Relaxed structures: In2Te3

The crystal structure of In2Te3 was changed from R-3m to Immm, C2/c or C2/m. The composition was held, and the atoms and the lattice relaxed within each structure's symmetry.

In2Te3 (Immm), relaxed in PBE+D3(BJ):
{"group": "Immm", "cell": {"a": 4.376, "b": 6.189, "c": 22.108}, "sites": [["In", "4j", 0, 0.5, 0.1011], ["In", "4j", 0, 0.5, 0.2999], ["Te", "2b", 0, 0.5, 0.5], ["Te", "2c", 0, 0, 0.5], ["Te", "4i", 0, 0, 0.1068], ["Te", "4i", 0, 0, 0.2996]]}

In2Te3 (I41/amd), relaxed in PBE+D3(BJ):
{"group": "I4_1/amd", "origin": 2, "cell": {"a": 6.103, "c": 15.768}, "sites": [["In", "8e", 0, 0.25, 0.1745], ["Te", "4b", 0, 0.25, 0.375], ["Te", "8e", 0, 0.25, 0.7681]]}

In2Te3 (C2/m), relaxed in PBE+D3(BJ):
{"group": "C2/m", "cell": {"a": 16.415, "b": 4.202, "c": 8.98, "beta": 95.2}, "sites": [["In", "4i", 0.0538, 0, 0.7932], ["In", "4i", 0.2394, 0, 0.1795], ["Te", "4i", 0.0452, 0.5, 0.3722], ["Te", "4i", 0.1228, 0.5, 0.0243], ["Te", "4i", 0.1945, 0, 0.6229]]}
